Relaxed structures: Hg4STe3

In Hg4STe3, every S atom was replaced by O or Se. Each began in the structure of Hg4STe3, and the atoms and the lattice relaxed within its symmetry.

Hg4STe3 (P3m1), relaxed in LDA (VASP):
{"group": "P3m1", "cell": {"a": 4.453, "c": 14.592}, "sites": [["Hg", "1a", 0, 0, 0.267], ["Hg", "1a", 0, 0, 0.7452], ["Hg", "1c", "2/3", "1/3", 0.0066], ["Hg", "1c", "2/3", "1/3", 0.4827], ["S", "1a", 0, 0, 0.4406], ["Te", "1a", 0, 0, 0.9359], ["Te", "1c", "2/3", "1/3", 0.1968], ["Te", "1c", "2/3", "1/3", 0.6753]]}

Hg4STe3 (P3m1), relaxed in vdW-DF2 (VASP):
{"group": "P3m1", "cell": {"a": 4.752, "c": 15.617}, "sites": [["Hg", "1a", 0, 0, 0.2673], ["Hg", "1a", 0, 0, 0.745], ["Hg", "1c", "2/3", "1/3", 0.0069], ["Hg", "1c", "2/3", "1/3", 0.4837], ["S", "1a", 0, 0, 0.4396], ["Te", "1a", 0, 0, 0.9356], ["Te", "1c", "2/3", "1/3", 0.1967], ["Te", "1c", "2/3", "1/3", 0.6751]]}

Hg4STe3 (P3m1), relaxed in revPBE0 (VASP):
{"group": "P3m1", "cell": {"a": 4.568, "c": 14.901}, "sites": [["Hg", "1a", 0, 0, 0.2658], ["Hg", "1a", 0, 0, 0.7452], ["Hg", "1c", "2/3", "1/3", 0.006], ["Hg", "1c", "2/3", "1/3", 0.4846], ["S", "1a", 0, 0, 0.4389], ["Te", "1a", 0, 0, 0.9364], ["Te", "1c", "2/3", "1/3", 0.1965], ["Te", "1c", "2/3", "1/3", 0.6766]]}

Hg4STe3 (P3m1), relaxed in WC (SIESTA):
{"group": "P3m1", "cell": {"a": 4.534, "c": 14.635}, "sites": [["Hg", "1a", 0, 0, 0.2674], ["Hg", "1a", 0, 0, 0.7434], ["Hg", "1c", "2/3", "1/3", 0.0056], ["Hg", "1c", "2/3", "1/3", 0.4807], ["S", "1a", 0, 0, 0.4421], ["Te", "1a", 0, 0, 0.9367], ["Te", "1c", "2/3", "1/3", 0.1984], ["Te", "1c", "2/3", "1/3", 0.6757]]}

Hg4OTe3 (P3m1), unstable to distortion according to a learned potential, relaxed in PBEsol (our DFT code):
{"group": "P3m1", "cell": {"a": 4.416, "c": 14.196}, "sites": [["Hg", "1a", 0, 0, 0.2877], ["Hg", "1a", 0, 0, 0.7377], ["Hg", "1c", "2/3", "1/3", 0.0133], ["Hg", "1c", "2/3", "1/3", 0.4644], ["O", "1a", 0, 0, 0.4413], ["Te", "1a", 0, 0, 0.9349], ["Te", "1c", "2/3", "1/3", 0.209], ["Te", "1c", "2/3", "1/3", 0.6616]]}

Hg4OTe3 (P3m1), unstable to distortion according to a learned potential, relaxed in LDA (VASP):
{"group": "P3m1", "cell": {"a": 4.372, "c": 14.074}, "sites": [["Hg", "1a", 0, 0, 0.288], ["Hg", "1a", 0, 0, 0.7374], ["Hg", "1c", "2/3", "1/3", 0.0134], ["Hg", "1c", "2/3", "1/3", 0.4636], ["O", "1a", 0, 0, 0.4429], ["Te", "1a", 0, 0, 0.9346], ["Te", "1c", "2/3", "1/3", 0.2093], ["Te", "1c", "2/3", "1/3", 0.6609]]}

Hg4OTe3 (P3m1), unstable to distortion according to a learned potential, relaxed in vdW-DF2 (VASP):
{"group": "P3m1", "cell": {"a": 4.641, "c": 15.214}, "sites": [["Hg", "1a", 0, 0, 0.289], ["Hg", "1a", 0, 0, 0.7391], ["Hg", "1c", "2/3", "1/3", 0.0142], ["Hg", "1c", "2/3", "1/3", 0.4677], ["O", "1a", 0, 0, 0.4385], ["Te", "1a", 0, 0, 0.9335], ["Te", "1c", "2/3", "1/3", 0.2064], ["Te", "1c", "2/3", "1/3", 0.6616]]}

Hg4OTe3 (P3m1), unstable to distortion according to a learned potential, relaxed in r2SCAN+D3(BJ) (our DFT code):
{"group": "P3m1", "cell": {"a": 4.417, "c": 14.292}, "sites": [["Hg", "1a", 0, 0, 0.2886], ["Hg", "1a", 0, 0, 0.7383], ["Hg", "1c", "2/3", "1/3", 0.0138], ["Hg", "1c", "2/3", "1/3", 0.465], ["O", "1a", 0, 0, 0.4414], ["Te", "1a", 0, 0, 0.934], ["Te", "1c", "2/3", "1/3", 0.2082], ["Te", "1c", "2/3", "1/3", 0.6607]]}

Hg4OTe3 (P3m1), unstable to distortion according to a learned potential, relaxed in HSE06 (our DFT code):
{"group": "P3m1", "cell": {"a": 4.46, "c": 14.267}, "sites": [["Hg", "1a", 0, 0, 0.2863], ["Hg", "1a", 0, 0, 0.7383], ["Hg", "1c", "2/3", "1/3", 0.0127], ["Hg", "1c", "2/3", "1/3", 0.4674], ["O", "1a", 0, 0, 0.4389], ["Te", "1a", 0, 0, 0.9352], ["Te", "1c", "2/3", "1/3", 0.2088], ["Te", "1c", "2/3", "1/3", 0.6625]]}

Hg4SeTe3 (P3m1), relaxed in LDA (VASP):
{"group": "P3m1", "cell": {"a": 4.496, "c": 14.727}, "sites": [["Hg", "1a", 0, 0, 0.2596], ["Hg", "1a", 0, 0, 0.7472], ["Hg", "1c", "2/3", "1/3", 0.004], ["Hg", "1c", "2/3", "1/3", 0.4895], ["Se", "1a", 0, 0, 0.4393], ["Te", "1a", 0, 0, 0.9368], ["Te", "1c", "2/3", "1/3", 0.1933], ["Te", "1c", "2/3", "1/3", 0.6803]]}

Hg4SeTe3 (P3m1), relaxed in vdW-DF2 (VASP):
{"group": "P3m1", "cell": {"a": 4.799, "c": 15.783}, "sites": [["Hg", "1a", 0, 0, 0.2599], ["Hg", "1a", 0, 0, 0.7472], ["Hg", "1c", "2/3", "1/3", 0.0042], ["Hg", "1c", "2/3", "1/3", 0.4902], ["Se", "1a", 0, 0, 0.4387], ["Te", "1a", 0, 0, 0.9365], ["Te", "1c", "2/3", "1/3", 0.193], ["Te", "1c", "2/3", "1/3", 0.6802]]}

Hg4SeTe3 (P3m1), relaxed in r2SCAN+D3(BJ) (our DFT code):
{"group": "P3m1", "cell": {"a": 4.548, "c": 14.916}, "sites": [["Hg", "1a", 0, 0, 0.2598], ["Hg", "1a", 0, 0, 0.7474], ["Hg", "1c", "2/3", "1/3", 0.0042], ["Hg", "1c", "2/3", "1/3", 0.4897], ["Se", "1a", 0, 0, 0.439], ["Te", "1a", 0, 0, 0.9367], ["Te", "1c", "2/3", "1/3", 0.1933], ["Te", "1c", "2/3", "1/3", 0.6801]]}

Hg4SeTe3 (P3m1), relaxed in HSE06 (our DFT code):
{"group": "P3m1", "cell": {"a": 4.572, "c": 14.979}, "sites": [["Hg", "1a", 0, 0, 0.2593], ["Hg", "1a", 0, 0, 0.7474], ["Hg", "1c", "2/3", "1/3", 0.0038], ["Hg", "1c", "2/3", "1/3", 0.4904], ["Se", "1a", 0, 0, 0.4385], ["Te", "1a", 0, 0, 0.9368], ["Te", "1c", "2/3", "1/3", 0.1931], ["Te", "1c", "2/3", "1/3", 0.6807]]}

Hg4SeTe3 (P3m1), relaxed in revPBE0 (VASP):
{"group": "P3m1", "cell": {"a": 4.609, "c": 15.044}, "sites": [["Hg", "1a", 0, 0, 0.2591], ["Hg", "1a", 0, 0, 0.747], ["Hg", "1c", "2/3", "1/3", 0.0037], ["Hg", "1c", "2/3", "1/3", 0.4902], ["Se", "1a", 0, 0, 0.4385], ["Te", "1a", 0, 0, 0.9371], ["Te", "1c", "2/3", "1/3", 0.1933], ["Te", "1c", "2/3", "1/3", 0.681]]}

Hg4SeTe3 (P3m1), relaxed in WC (SIESTA):
{"group": "P3m1", "cell": {"a": 4.577, "c": 14.787}, "sites": [["Hg", "1a", 0, 0, 0.259], ["Hg", "1a", 0, 0, 0.746], ["Hg", "1c", "2/3", "1/3", 0.003], ["Hg", "1c", "2/3", "1/3", 0.4883], ["Se", "1a", 0, 0, 0.4403], ["Te", "1a", 0, 0, 0.9377], ["Te", "1c", "2/3", "1/3", 0.1945], ["Te", "1c", "2/3", "1/3", 0.6812]]}

Hg4SeTe3 (P3m1), held on the lattice of Hg4STe3, relaxed in r2SCAN (our DFT code):
{"group": "P3m1", "cell": {"a": 4.536, "c": 14.862}, "sites": [["Hg", "1a", 0, 0, 0.2599], ["Hg", "1a", 0, 0, 0.7473], ["Hg", "1c", "2/3", "1/3", 0.0042], ["Hg", "1c", "2/3", "1/3", 0.4895], ["Se", "1a", 0, 0, 0.4392], ["Te", "1a", 0, 0, 0.9367], ["Te", "1c", "2/3", "1/3", 0.1933], ["Te", "1c", "2/3", "1/3", 0.68]]}

Hg4SeTe3 (P3m1), held on the lattice of Hg4STe3, relaxed in PBEsol (our DFT code):
{"group": "P3m1", "cell": {"a": 4.492, "c": 14.717}, "sites": [["Hg", "1a", 0, 0, 0.26], ["Hg", "1a", 0, 0, 0.7473], ["Hg", "1c", "2/3", "1/3", 0.0041], ["Hg", "1c", "2/3", "1/3", 0.4891], ["Se", "1a", 0, 0, 0.4395], ["Te", "1a", 0, 0, 0.9367], ["Te", "1c", "2/3", "1/3", 0.1933], ["Te", "1c", "2/3", "1/3", 0.68]]}

Hg4SeTe3 (P3m1), held on the lattice of Hg4STe3, relaxed in LDA (VASP):
{"group": "P3m1", "cell": {"a": 4.453, "c": 14.594}, "sites": [["Hg", "1a", 0, 0, 0.26], ["Hg", "1a", 0, 0, 0.7473], ["Hg", "1c", "2/3", "1/3", 0.0042], ["Hg", "1c", "2/3", "1/3", 0.4891], ["Se", "1a", 0, 0, 0.4397], ["Te", "1a", 0, 0, 0.9366], ["Te", "1c", "2/3", "1/3", 0.1933], ["Te", "1c", "2/3", "1/3", 0.6799]]}

Hg4SeTe3 (P3m1), held on the lattice of Hg4STe3, relaxed in vdW-DF2 (VASP):
{"group": "P3m1", "cell": {"a": 4.752, "c": 15.618}, "sites": [["Hg", "1a", 0, 0, 0.2601], ["Hg", "1a", 0, 0, 0.7472], ["Hg", "1c", "2/3", "1/3", 0.0043], ["Hg", "1c", "2/3", "1/3", 0.4898], ["Se", "1a", 0, 0, 0.4391], ["Te", "1a", 0, 0, 0.9364], ["Te", "1c", "2/3", "1/3", 0.1931], ["Te", "1c", "2/3", "1/3", 0.68]]}

Hg4SeTe3 (P3m1), held on the lattice of Hg4STe3, relaxed in r2SCAN+D3(BJ) (our DFT code):
{"group": "P3m1", "cell": {"a": 4.506, "c": 14.781}, "sites": [["Hg", "1a", 0, 0, 0.2601], ["Hg", "1a", 0, 0, 0.7474], ["Hg", "1c", "2/3", "1/3", 0.0043], ["Hg", "1c", "2/3", "1/3", 0.4893], ["Se", "1a", 0, 0, 0.4393], ["Te", "1a", 0, 0, 0.9365], ["Te", "1c", "2/3", "1/3", 0.1933], ["Te", "1c", "2/3", "1/3", 0.6797]]}

Hg4SeTe3 (P3m1), held on the lattice of Hg4STe3, relaxed in HSE06 (our DFT code):
{"group": "P3m1", "cell": {"a": 4.53, "c": 14.841}, "sites": [["Hg", "1a", 0, 0, 0.2596], ["Hg", "1a", 0, 0, 0.7474], ["Hg", "1c", "2/3", "1/3", 0.0039], ["Hg", "1c", "2/3", "1/3", 0.4901], ["Se", "1a", 0, 0, 0.4389], ["Te", "1a", 0, 0, 0.9367], ["Te", "1c", "2/3", "1/3", 0.1931], ["Te", "1c", "2/3", "1/3", 0.6804]]}
